Relaxed structures: TiB2

In TiB2, every Ti atom was replaced by Mn or Hf. Each began in the structure of TiB2, and the atoms and the lattice relaxed within its symmetry.

TiB2 (P6/mmm), relaxed in PW91 (GPAW):
{"group": "P6/mmm", "cell": {"a": 3.03, "c": 3.232}, "sites": [["B", "2d", "1/3", "2/3", 0.5], ["Ti", "1a", 0, 0, 0]]}

MnB2 (P6/mmm), spin-polarized, not the ground state, relaxed in PW91 (GPAW):
{"group": "P6/mmm", "cell": {"a": 2.985, "c": 2.954}, "sites": [["B", "2d", "1/3", "2/3", 0.5], ["Mn", "1a", 0, 0, 0]]}

HfB2 (P6/mmm), relaxed in PW91 (GPAW):
{"group": "P6/mmm", "cell": {"a": 3.144, "c": 3.499}, "sites": [["B", "2d", "1/3", "2/3", 0.5], ["Hf", "1a", 0, 0, 0]]}

HfB2 (P6/mmm), held on the lattice of TiB2, relaxed in PBE (VASP):
{"group": "P6/mmm", "cell": {"a": 3.032, "c": 3.226}, "sites": [["B", "2d", "1/3", "2/3", 0.5], ["Hf", "1a", 0, 0, 0]]}

HfB2 (P6/mmm), held on the lattice of TiB2, relaxed in PW91 (GPAW):
{"group": "P6/mmm", "cell": {"a": 3.03, "c": 3.232}, "sites": [["B", "2d", "1/3", "2/3", 0.5], ["Hf", "1a", 0, 0, 0]]}

HfB2 (P6/mmm), held on the lattice of TiB2, relaxed in r2SCAN (VASP):
{"group": "P6/mmm", "cell": {"a": 3.027, "c": 3.227}, "sites": [["B", "2d", "1/3", "2/3", 0.5], ["Hf", "1a", 0, 0, 0]]}
